Magnetic moments of TmCo9Sn4 (I4/mcm)

The starting structure is that of CaCu9Sn4 (I4/mcm), with Ca replaced by Tm, and Cu replaced by Co.

Method
VASP relaxed the atoms and the lattice in PBE, with PBE PAW potentials (Co, Sn_d, Tm_3), a 520 eV cutoff, Gaussian smearing of 0.1 eV and 4×4×4 k-points along the computed cell's own vectors. The spins are collinear and spin–orbit coupling is left out, so no moment has an orbital part. An atom's moment is the part within a sphere round it, so the atoms' moments needn't add up to the cell's. In a test, such moments on V to Ni lay typically 0.2 to 0.4 μB from measured ordered moments.

Computing times, on virtual CPUs of a shared Intel Xeon server
Method | k-points | Work | Runs | Total CPU time
PBE (VASP) | 4×4×4 | 1 cell of 28 atoms, relaxed | 2 | 3.8 h
A total includes any relaxation, mostly from another method's geometry, and further runs for band edges, spin states, other properties or references, whose cells and meshes can differ.

The 4f electrons of Tm are frozen in the core, as in Tm³⁺, so no computed moment includes theirs. By Hund's rules the free ion has 7 μB, from spin and orbit together, and a crystal's field can lower that. The PBE formation energy is against the pure elements, each relaxed by the same method, and has no fitted corrections. In a test on known compounds, such values lay typically 0.05 eV per atom from measured enthalpies, and over 0.18 in one case of ten. It doesn't show whether the crystal is stable against other compounds.

Results
Net spin moment of the 28-atom cell, without the 4f electrons of Tm: PBE gives 18.90 μB
Formation energy: PBE gives −0.021 eV/atom
Volume: PBE gives 15.08 Å³ per atom

In PBE the state given has parallel spins, and no gap or one of under 0.1 eV. Its spins started with sizes of 2.5 μB on Co. The crystal was relaxed from a start with parallel spins. No other order was tried, so the true one is left open. The relaxation kept the symmetry of the atoms and their starting spins. Any distortions of under 0.02 Å were then averaged out.

Structure
The crystal is tetragonal (I4/mcm). Its 28-atom cell in extended XYZ format, in Å:
28
Lattice="-4.1611 4.1611 6.0947 4.1611 -4.1611 6.0947 4.1611 4.1611 -6.0947" pbc="T T T"
Co 1.636 0.458 6.095
Co 3.703 2.525 6.095
Co -2.525 3.703 6.095
Co 0.458 1.636 0
Co 0.901 3.26 2.1
Co -0.901 3.26 3.995
Co 5.062 -0.901 3.995
Co -0.901 5.062 2.1
Co 0.901 5.062 3.995
Co 3.26 -0.901 2.1
Co 2.525 3.703 0
Co 6.686 0.458 0
Co 3.26 0.901 3.995
Co -0.458 1.636 6.095
Co 0 4.161 0
Co 5.062 0.901 2.1
Co 4.619 2.525 0
Co 4.161 0 0
Sn 1.535 5.696 -1.589
Sn 1.535 5.696 1.589
Sn 1.535 2.626 7.684
Sn 1.535 2.626 4.505
Sn 2.626 -1.535 4.505
Sn 2.626 1.535 1.589
Sn 2.626 1.535 -1.589
Sn 2.626 -1.535 7.684
Tm 0 0 3.047
Tm 0 0 9.142

Spin moments in μB, without the 4f electrons of Tm, in the same order of atoms:
PBE: 1.41 1.41 1.41 1.41 0.72 0.72 0.72 0.72 0.72 0.72 1.41 1.41 0.72 1.41 1.40 0.72 1.41 1.40 −0.05 −0.05 −0.05 −0.05 −0.05 −0.05 −0.05 −0.05 −0.05 −0.05